Crystal record: V4Co7Ge6 (Im-3m)

The starting structure is that of Zr4Co7Ge6 (Im-3m), with Zr replaced by V.

VASP relaxed the atoms and the lattice in PBE, with PBE PAW potentials (V_pv, Co, Ge_d), a 520 eV cutoff, Gaussian smearing of 0.1 eV and 5×5×5 k-points along the computed cell's own vectors. The spins are collinear and spin–orbit coupling is left out, so no moment has an orbital part. An atom's moment is the part within a sphere round it, so the atoms' moments needn't add up to the cell's. In a test, such moments on V to Ni lay typically 0.2 to 0.4 μB from measured ordered moments. In a test, a search of spin orders like the one below ended with antiparallel spins for three in four known antiferromagnets, and with parallel ones for seven in eight ferromagnets.

Computing times, on virtual CPUs of a shared Intel Xeon server
Method | k-points | Work | Runs | Total CPU time
PBE (VASP) | 5×5×5 | 1 cell of 17 atoms, relaxed | 4 | 83 min
A total includes any relaxation, mostly from another method's geometry, and further runs for band edges, spin states, other properties or references, whose cells and meshes can differ.

The PBE formation energy is against the pure elements, each relaxed by the same method, and has no fitted corrections. In a test on known compounds, such values lay typically 0.05 eV per atom from measured enthalpies, and over 0.18 in one case of ten. It doesn't show whether the crystal is stable against other compounds.

The crystal is cubic (Im-3m). Its 17-atom cell in POSCAR format:
V4Co7Ge6
1.0
-3.7866 3.7866 3.7866
3.7866 -3.7866 3.7866
3.7866 3.7866 -3.7866
V Co Ge
4 7 6
Direct
0 0.5 0
0.5 0 0
0.5 0.5 0.5
0 0 0.5
0 0 0
0.75 0.25 0.5
0.5 0.25 0.75
0.5 0.75 0.25
0.25 0.5 0.75
0.75 0.5 0.25
0.25 0.75 0.5
0.3099 0 0.3099
0.6901 0.6901 0
0.6901 0 0.6901
0 0.6901 0.6901
0.3099 0.3099 0
0 0.3099 0.3099

Spin moments in μB, in the same order of atoms:
PBE: 0.90 0.90 0.90 0.90 −0.10 0.30 0.30 0.30 0.30 0.30 0.30 −0.04 −0.04 −0.04 −0.04 −0.04 −0.04

Property | Method and value
Net spin moment of the 17-atom cell | PBE gives 5.21 μB
Formation energy | PBE gives −0.210 eV/atom
Volume | PBE gives 12.77 Å³ per atom

In PBE the state given has parallel spins, and no gap or one of under 0.1 eV. Its spins started with sizes of 2.5 μB on V and 2.5 μB on Co. The crystal was first relaxed from a start with parallel spins, and two other patterns of signs were then tried at that geometry. The first state is the one given. The nearest other had antiparallel spins that don't cancel, with a net moment of 3.05 μB for this cell, and lay 11 meV per atom of V above it. An order that wasn't tried may lie lower. The relaxation kept the symmetry of the atoms and their starting spins. Any distortions of under 0.02 Å were then averaged out.